Relaxed structures: LaCo2SiP

In LaCo2SiP, one P atom in 5 was replaced by B, C or Se. All runs used one cell of 25 atoms, in which the atoms and the lattice relaxed.

LaCo2SiP (I4mm), spin-polarized, relaxed in HSE06 (doubtful):
{"group": "I4mm", "cell": {"a": 4.039, "c": 9.592}, "sites": [["Co", "4b", 0, 0.5, 0.2557], ["La", "2a", 0, 0, 0.0012], ["P", "2a", 0, 0, 0.3603], ["Si", "2a", 0, 0, 0.6428]]}

B substituting for P in LaCo2SiP (I4mm), 1 in 5, spin-polarized, relaxed in PBEsol:
{"group": "I4", "cell": {"a": 8.54, "c": 10.305}, "sites": [["B", "2a", 0, 0, 0.9213], ["Co", "4b", 0, 0.5, 0.3576], ["Co", "8c", 0.0993, 0.198, 0.8553], ["Co", "8c", 0.1009, 0.2025, 0.3607], ["La", "2a", 0, 0, 0.6], ["La", "8c", 0.0961, 0.7098, 0.0988], ["P", "8c", 0.1014, 0.6983, 0.4674], ["Si", "2a", 0, 0, 0.25], ["Si", "8c", 0.0991, 0.6986, 0.7407]]}

B substituting for P in LaCo2SiP (I4mm), 1 in 5, spin-polarized, relaxed in HSE06 (doubtful):
{"group": "I4", "cell": {"a": 9.076, "c": 9.62}, "sites": [["B", "2a", 0, 0, 0.9293], ["Co", "4b", 0, 0.5, 0.3569], ["Co", "8c", 0.0946, 0.1916, 0.8562], ["Co", "8c", 0.0989, 0.2006, 0.3571], ["La", "2a", 0, 0, 0.6005], ["La", "8c", 0.0989, 0.7016, 0.1028], ["P", "8c", 0.1011, 0.7047, 0.4676], ["Si", "2a", 0, 0, 0.2481], ["Si", "8c", 0.1016, 0.7014, 0.7379]]}

C substituting for P in LaCo2SiP (I4mm), 1 in 5, spin-polarized, relaxed in PBEsol:
{"group": "I4", "cell": {"a": 8.619, "c": 10.116}, "sites": [["C", "2a", 0, 0, 0.9046], ["Co", "4b", 0, 0.5, 0.3584], ["Co", "8c", 0.0965, 0.1899, 0.8552], ["Co", "8c", 0.1028, 0.2049, 0.363], ["La", "2a", 0, 0, 0.5981], ["La", "8c", 0.0959, 0.7117, 0.1004], ["P", "8c", 0.102, 0.6969, 0.4677], ["Si", "2a", 0, 0, 0.2577], ["Si", "8c", 0.0982, 0.6967, 0.7389]]}

C substituting for P in LaCo2SiP (I4mm), 1 in 5, spin-polarized, relaxed in HSE06 (doubtful):
{"group": "I4", "cell": {"a": 8.994, "c": 9.886}, "sites": [["C", "2a", 0, 0, 0.9233], ["Co", "4b", 0, 0.5, 0.3545], ["Co", "8c", 0.0918, 0.1816, 0.8557], ["Co", "8c", 0.098, 0.2055, 0.3563], ["La", "2a", 0, 0, 0.5902], ["La", "8c", 0.0998, 0.7042, 0.0978], ["P", "8c", 0.1049, 0.6994, 0.4815], ["Si", "2a", 0, 0, 0.2539], ["Si", "8c", 0.0984, 0.7001, 0.734]]}

Se substituting for P in LaCo2SiP (I4mm), 1 in 5, spin-polarized, relaxed in PBEsol:
{"group": "I4", "cell": {"a": 8.825, "c": 9.869}, "sites": [["Co", "4b", 0, 0.5, 0.3553], ["Co", "8c", 0.1012, 0.2015, 0.3581], ["Co", "8c", 0.1035, 0.2069, 0.8497], ["La", "2a", 0, 0, 0.6003], ["La", "8c", 0.1002, 0.6998, 0.1001], ["P", "8c", 0.0991, 0.6992, 0.4654], ["Se", "2a", 0, 0, 0.9684], ["Si", "2a", 0, 0, 0.2538], ["Si", "8c", 0.1003, 0.6983, 0.7379]]}

Se substituting for P in LaCo2SiP (I4mm), 1 in 5, spin-polarized, relaxed in HSE06 (doubtful):
{"group": "I4", "cell": {"a": 9.059, "c": 9.661}, "sites": [["Co", "4b", 0, 0.5, 0.355], ["Co", "8c", 0.1011, 0.2007, 0.3574], ["Co", "8c", 0.1039, 0.2067, 0.8505], ["La", "2a", 0, 0, 0.6017], ["La", "8c", 0.1001, 0.6994, 0.1017], ["P", "8c", 0.0984, 0.6999, 0.4613], ["Se", "2a", 0, 0, 0.9645], ["Si", "2a", 0, 0, 0.2576], ["Si", "8c", 0.1003, 0.6982, 0.7401]]}
